Crystal record: AuPb2Sn2 (Ccc2)

The starting structure is that of AuSn4 (Aea2), with half of the Sn replaced by Pb in one ordered arrangement.

Method
We optimised the atoms and lattice with plane-wave r2SCAN in VASP, keeping the symmetry. For comparison we relaxed it with PBEsol (VASP) and the machine-learned potential MACE-MPA-0.

Computing times, on virtual CPUs of a shared Intel Xeon server
Method | k-points | One run
r2SCAN (VASP) | 6×6×5 | not given
r2SCAN (GPAW) | 6×6×5 | 12 min on 8 CPUs
PBEsol (VASP) | 6×6×5 | not given
MACE-MPA-0 | n/a | under 1 s on 1 CPU
One run is the wall time to compute the 10-atom cell from scratch, at fixed geometry with those k-points, plus any analysis of its bands, orbitals and charges, which differs between methods.

The density of states is a broadened average over interpolated bands, and can be 20% or more from the value at the Fermi level itself.

Properties
Method | Formation energy (eV/atom) | Volume per atom (Å³) | Density of states at E_F (states/eV per atom)
r2SCAN | −0.006 | 27.48 | 0.49
PBEsol | −0.067 | 26.64 | 0.49
MACE-MPA-0 | −0.049 | 28.19 | n/a

It has no band gap in r2SCAN.

Stability
At 0 K, MACE-MPA-0 finds almost no stiffness against one strain.

Structure
The crystal is orthorhombic (Ccc2). Its primitive cell in extended XYZ format, in Å:
10
Lattice="3.6065 5.9047 0 6.9189 0.026 0 0 0 -6.7422" pbc="T T T"
Sn 4.1 1.766 -5.587
Sn 3.634 2.592 -2.216
Sn 6.722 3.243 -2.216
Sn 6.256 4.07 -5.587
Au 8.638 2.931 -0.096
Au 6.981 5.87 -3.467
Pb 8.846 5.77 -1.107
Pb 9.519 4.578 -4.478
Pb 0.838 1.258 -4.478
Pb 1.51 0.065 -1.107